InSb3P2As2 (Cm)

InSb3P2As2 was derived from InGa3P2As2 (Cm; itself made from Ga2PAs by substitution) by replacing Ga by Sb.

Method
The geometry is from PBEsol (our DFT code, 420 eV cutoff) under symmetry constraints. Values from the machine-learned potential PET-OMAD-S and r2SCAN (our DFT code) follow a separate relaxation.

Computing times, on virtual CPUs of a shared AMD EPYC server
Method | k-points | One run
PBEsol (our DFT code) | 10×10×5 | 2.7 min on 1 CPU
r2SCAN (our DFT code) | 10×10×5 | 1.9 min on 2 CPUs
HSE06 (VASP) | 5×5×3 | not given
PET-OMAD-S | n/a | under 1 s on 1 CPU
One run is the wall time to compute the 8-atom cell from scratch, at fixed geometry with those k-points, plus any analysis of its bands, orbitals and charges, which differs between methods.

The cell's proportions changed by 58% as it relaxed. A machine-learned potential finds that this structure, once disturbed, distorts and gains at least 24 meV per atom. The formation energy's elemental references include orthorhombic P. The density of states is a broadened average over interpolated bands, and can be 20% or more from the value at the Fermi level itself.

Structure
The crystal is monoclinic (Cm). Its primitive cell in fractional coordinates:
a, b, c = 8.408, 8.408, 6.641 Å; α, β, γ = 78.85°, 78.85°, 27.23°
P 0.5784 0.5784 0.1215
P 0.0647 0.0647 0.6464
Sb 0.9921 0.9921 0.0193
Sb 0.7389 0.7389 0.3011
Sb 0.2255 0.2255 0.8092
As 0.3288 0.3288 0.4382
As 0.824 0.824 0.9141
In 0.4976 0.4976 0.5002

Properties
Property | PBEsol | PET-OMAD-S | r2SCAN
Formation energy (eV/atom) | 0.133 | 0.126 | 0.071
Volume per atom (Å³) | 26.32 | 26.65 | 29.20
Density of states at E_F (states/eV per atom) | 0.29 | n/a | n/a
Highest phonon at Γ (cm⁻¹) | 312 | 315 | 341

It has no band gap in PBEsol, and the states at the Fermi level are mainly Sb p, As p and P p. GAM in the program VASP has no result, as its relaxation didn't settle in 14 steps. The hybrid HSE06 in our DFT code has no result, as its relaxation didn't settle in 14 steps.

Stability
At 0 K, PBEsol finds it unstable, with imaginary vibration at the zone centre (down to 34i cm⁻¹). In PBEsol it is unstable against its elements.